Relaxed structures: SnGe6Si

One point defect at a time was put into SnGe6Si: Ge vacancy (site 1 of 12); Sn vacancy (next to 2 Ge and 2 Si). The perfect cell has 32 atoms. Its lattice was held, and the atoms relaxed.

A neutral Ge vacancy (site 1 of 12) in SnGe6Si (Cm), 32-atom cell, relaxed in r2SCAN:
31
Lattice="0 8.1441 0 -0.629 4.072 7.0301 13.3475 -2.036 -0.0155" pbc="T T T"
Ge 13.339 2.036 -0.008
Sn 0.235 8.141 0.523
Si 7.61 0.009 0.643
Si 7.544 4.062 0.606
Ge 10.011 0.014 0.949
Ge 9.968 4.055 0.936
Ge 3.954 2.036 1.521
Ge 3.95 6.112 1.509
Sn 6.592 2.024 1.83
Sn 6.582 6.119 1.79
Ge 2.918 8.146 2.517
Sn 0.573 4.077 2.55
Ge 3.193 4.076 2.694
Ge 10.523 4.085 3.403
Ge 10.53 8.125 3.414
Ge 12.985 4.298 3.577
Ge 12.987 7.938 3.592
Ge 7.145 6.099 4.34
Ge 7.228 2.043 4.376
Ge 9.596 6.104 4.539
Ge 9.724 2.035 4.61
Ge 3.694 8.146 4.959
Ge 3.746 4.069 5.123
Ge 6.208 8.149 5.328
Ge 6.232 4.066 5.399
Ge 0.311 6.157 5.969
Ge 0.314 10.127 5.974
Ge 2.789 6.159 6.131
Ge 2.78 10.129 6.126
Si 10.284 6.11 6.883
Si 10.314 10.174 7.012

A neutral Ge vacancy (site 1 of 12) in SnGe6Si (Cm), 32-atom cell, relaxed in PBEsol:
31
Lattice="0 8.141 0 -0.6288 4.0705 7.0243 13.3307 -2.0353 -0.0167" pbc="T T T"
Ge 0.006 4.072 0.029
Si 7.605 0.007 0.641
Si 7.528 4.063 0.604
Sn 0.239 8.138 0.583
Ge 10.008 0.014 0.943
Ge 9.956 4.057 0.929
Ge 3.922 2.026 1.535
Ge 3.913 6.12 1.525
Sn 6.567 2.02 1.83
Sn 6.55 6.121 1.792
Ge 2.837 8.145 2.537
Sn 0.521 4.071 2.602
Ge 3.157 4.074 2.699
Ge 10.553 4.1 3.386
Ge 10.564 8.108 3.399
Ge -0.299 6.478 3.526
Ge -0.292 9.811 3.537
Ge 7.14 6.096 4.34
Ge 7.259 2.042 4.368
Ge 9.594 6.104 4.526
Ge 9.768 2.035 4.589
Ge 3.678 8.146 4.963
Ge 3.731 4.062 5.125
Ge 6.193 8.155 5.317
Ge 6.221 4.056 5.389
Ge 0.285 6.141 5.948
Ge 0.282 10.14 5.951
Ge 2.768 6.154 6.135
Ge 2.751 10.125 6.133
Si 10.279 6.109 6.872
Si 10.313 10.171 6.998

A neutral Sn vacancy (next to 2 Ge and 2 Si) in SnGe6Si (Cm), 32-atom cell, relaxed in r2SCAN:
31
Lattice="0 8.1441 0 -0.629 4.072 7.0301 13.3475 -2.036 -0.0155" pbc="T T T"
Si 7.522 0.141 0.574
Si 7.53 3.93 0.58
Ge 9.936 0.025 0.795
Ge 9.95 4.046 0.805
Ge 3.97 6.109 1.52
Ge 4.381 2.036 1.573
Sn 6.591 6.108 1.666
Sn 0.64 4.049 2.414
Sn 0.624 8.167 2.408
Ge 3.274 4.019 2.647
Ge 3.268 8.201 2.644
Ge 10.487 4.066 3.28
Ge 10.435 8.148 3.27
Ge 12.956 4.069 3.594
Ge 12.876 8.148 3.576
Ge 7.032 2.04 4.25
Ge 7.124 6.105 4.229
Ge 9.513 2.042 4.392
Ge 9.583 6.102 4.422
Ge 3.705 4.097 5.086
Ge 3.703 8.12 5.085
Ge 6.173 4.111 5.325
Ge 6.18 8.106 5.327
Ge 0.255 10.185 5.91
Ge 0.293 6.1 5.954
Ge 2.746 10.182 6.134
Ge 2.808 6.107 6.242
Si 10.258 6.106 6.766
Si 10.192 10.181 6.755
Ge 12.62 2.034 6.917
Ge 12.667 6.108 6.92

A neutral Sn vacancy (next to 2 Ge and 2 Si) in SnGe6Si (Cm), 32-atom cell, relaxed in PBEsol:
31
Lattice="0 8.141 0 -0.6288 4.0705 7.0243 13.3307 -2.0353 -0.0167" pbc="T T T"
Si 7.457 0.282 0.616
Si 7.47 3.79 0.624
Ge 9.883 0.038 0.789
Ge 9.903 4.033 0.803
Ge 3.993 6.106 1.527
Ge 4.521 2.032 1.622
Sn 6.628 6.107 1.608
Sn 0.673 4.042 2.409
Sn 0.645 8.17 2.395
Ge 3.297 8.207 2.648
Ge 3.311 4.004 2.653
Ge 10.475 4.061 3.272
Ge 10.404 8.149 3.257
Ge 12.954 4.067 3.604
Ge 12.847 8.146 3.576
Ge 6.948 2.04 4.092
Ge 7.083 6.102 4.199
Ge 9.448 2.043 4.358
Ge 9.552 6.098 4.411
Ge 3.72 4.104 5.098
Ge 3.711 8.109 5.097
Ge 6.19 4.092 5.326
Ge 6.195 8.12 5.328
Ge 0.261 10.189 5.915
Ge 0.317 6.091 5.977
Ge 2.754 10.182 6.137
Ge 2.841 6.101 6.29
Si 10.107 10.178 6.734
Si 10.233 6.103 6.757
Ge 12.551 2.034 6.905
Ge 12.643 6.107 6.911
